Relaxed structures: Sb6SeTe8

One point defect at a time was put into Sb6SeTe8: Sb vacancy (site 1 of 6); Sb vacancy (site 4 of 6); Te vacancy (site 5 of 8). The perfect cell has 30 atoms. Its lattice was held, and the atoms relaxed.

Sb6SeTe8 (P1), relaxed in PBE+D3(BJ) (VASP):
30
Lattice="0 -8.4897 0 9.9798 -2.1224 0.0693 1.2912 2.1224 10.9508" pbc="T T T"
Te 9.912 -6.365 0.106
Te 9.912 -2.121 0.106
Te 3.795 -6.372 0.805
Te 3.795 -2.127 0.805
Sb 8.142 -8.488 1.586
Sb 8.142 -4.244 1.586
Sb 2.227 -4.246 2.207
Sb 2.227 -0.002 2.207
Se 6.805 -6.362 2.927
Se 6.805 -2.117 2.927
Te 0.434 -6.368 3.654
Te 0.434 -2.123 3.654
Te 4.254 -4.248 4.403
Te 4.254 -0.003 4.403
Sb 8.569 -6.365 5.104
Sb 8.569 -2.121 5.104
Sb 2.686 -6.37 5.834
Sb 2.686 -2.125 5.834
Te 7.026 -8.486 6.552
Te 7.026 -4.241 6.552
Te 10.826 -6.368 7.346
Te 10.826 -2.123 7.346
Te 4.642 -6.37 8.112
Te 4.642 -2.125 8.112
Sb 9.024 -8.49 8.811
Sb 9.024 -4.245 8.811
Sb 3.061 -4.246 9.514
Sb 3.061 -0.001 9.514
Te 7.475 -6.365 10.249
Te 7.475 -2.12 10.249

A neutral Sb vacancy (site 1 of 6) in Sb6SeTe8 (P1), 30-atom cell, relaxed in PBE+D3(BJ) (VASP):
29
Lattice="0 -8.4897 0 9.9798 -2.1224 0.0693 1.2912 2.1224 10.9508" pbc="T T T"
Te 9.926 -6.375 0.108
Te 9.932 -2.122 0.097
Te 3.92 -6.37 0.752
Te 3.849 -2.083 0.797
Sb 8.109 -8.518 1.524
Sb 8.102 -4.242 1.539
Sb 2.22 -8.459 2.153
Sb 2.34 -4.251 2.206
Se 6.79 -6.363 2.915
Se 6.779 -2.132 2.903
Te 0.461 -2.122 3.621
Te 0.45 -6.349 3.655
Te 4.268 -0.017 4.427
Te 4.237 -4.203 4.456
Sb 8.514 -6.404 5.107
Sb 8.545 -2.082 5.108
Sb 2.712 -6.381 5.832
Sb 2.474 -2.092 5.948
Te 7.016 -8.495 6.522
Te 7.009 -4.236 6.569
Te 10.812 -6.404 7.383
Te 10.787 -2.046 7.417
Te 4.688 -6.375 8.116
Te 4.618 -2.114 8.099
Sb 8.971 -4.267 8.89
Sb 3.1 -4.246 9.526
Sb 3.069 0.003 9.515
Te 7.558 -6.517 10.178
Te 7.48 -2.082 10.246

A neutral Sb vacancy (site 4 of 6) in Sb6SeTe8 (P1), 30-atom cell, relaxed in PBE+D3(BJ) (VASP):
29
Lattice="0 -8.4897 0 9.9798 -2.1224 0.0693 1.2912 2.1224 10.9508" pbc="T T T"
Te 9.886 -6.355 0.111
Te 9.904 -2.136 0.116
Te 3.833 -6.348 0.829
Te 3.821 -2.121 0.793
Sb 8.156 -8.497 1.637
Sb 8.116 -4.258 1.563
Sb 2.329 -8.47 2.287
Sb 2.293 -4.243 2.269
Se 6.762 -6.403 2.941
Se 6.751 -2.092 2.934
Te 10.397 -4.235 3.733
Te 10.408 -8.489 3.773
Te 4.174 -8.368 4.515
Te 4.185 -4.333 4.455
Sb 8.545 -6.376 5.091
Sb 8.501 -2.118 5.08
Sb 2.797 -2.12 5.745
Te 6.999 -4.251 6.547
Te 6.969 -8.475 6.554
Te 0.859 -4.307 7.231
Te 10.799 -2.084 7.327
Te 4.592 -6.365 8.075
Te 4.66 -2.13 8.087
Sb 9.195 -4.27 8.7
Sb 9.03 -8.487 8.81
Sb 3.101 -4.286 9.484
Sb 3.097 0.05 9.495
Te 7.471 -2.158 10.212
Te 7.414 -6.355 10.259

A neutral Te vacancy (site 5 of 8) in Sb6SeTe8 (P1), 30-atom cell, relaxed in PBE+D3(BJ) (VASP):
29
Lattice="0 -8.4897 0 9.9798 -2.1224 0.0693 1.2912 2.1224 10.9508" pbc="T T T"
Te 9.92 -6.379 0.106
Te 3.788 -6.343 0.819
Te 3.766 -2.149 0.816
Sb 8.107 -8.53 1.606
Sb 8.164 -4.202 1.566
Sb 2.204 -8.446 2.125
Sb 2.135 -4.21 2.253
Se 6.843 -6.34 2.941
Se 6.839 -2.083 2.992
Te 10.399 -8.527 3.726
Te 10.31 -4.207 3.811
Te 4.248 -4.267 4.405
Te 4.279 -0.012 4.448
Sb 8.644 -6.305 5.055
Sb 8.497 -1.868 5.373
Sb 2.697 -6.411 5.849
Sb 2.76 -2.144 5.84
Te 7.053 -4.211 6.54
Te 0.863 -4.272 7.288
Te 10.82 -2.168 7.355
Te 4.674 -6.438 8.086
Te 4.701 -2.095 8.086
Sb 8.934 -0.091 8.522
Sb 8.984 -4.322 8.833
Sb 3.134 -4.238 9.481
Sb 3.076 -0.02 9.534
Te 7.462 -6.472 10.211
Te 7.504 -2.119 10.212
Te 11.207 -8.474 11.009
